Relaxed structures: LiF

One point defect at a time was put into LiF: Li vacancy; F vacancy; O interstitial. The perfect cell has 32 atoms. Its lattice was held, and the atoms relaxed.

A neutral Li vacancy in LiF (Fm-3m), 32-atom cell, spin-polarized, relaxed in PBEsol (Quantum ESPRESSO):
{"group": "Im-3m", "cell": {"a": 8.012}, "sites": [["F", "8c", 0.25, 0.25, 0.25], ["F", "12d", 0, 0.25, 0.5], ["F", "12e", 0, 0, 0.2615], ["Li", "6b", 0, 0, 0.5], ["Li", "24h", 0, 0.2449, 0.2449]]}

A neutral F vacancy in LiF (Fm-3m), 32-atom cell, spin-polarized, relaxed in PBEsol (Quantum ESPRESSO):
{"group": "Im-3m", "cell": {"a": 8.012}, "sites": [["F", "6b", 0, 0, 0.5], ["F", "24h", 0, 0.2507, 0.2507], ["Li", "8c", 0.25, 0.25, 0.25], ["Li", "12d", 0, 0.25, 0.5], ["Li", "12e", 0, 0, 0.2548]]}

A neutral O interstitial in LiF (Fm-3m), 32-atom cell, relaxed in PBEsol (Quantum ESPRESSO):
{"group": "R3m", "cell": {"a": 11.331, "c": 6.939}, "sites": [["F", "3a", 0, 0, 0.6131], ["F", "9b", 0.0875, 0.1751, 0.1508], ["F", "9b", 0.167, 0.334, 0.8332], ["F", "9b", 0.1767, 0.0884, 0.8441], ["F", "18c", 0.084, 0.4171, 0.168], ["Li", "3a", 0, 0, 0.0008], ["Li", "9b", 0.0018, 0.5009, 0.9994], ["Li", "9b", 0.092, 0.1841, 0.6749], ["Li", "9b", 0.1794, 0.0897, 0.3238], ["Li", "18c", 0.0003, 0.2504, 0.9995], ["O", "3a", 0, 0, 0.403]]}
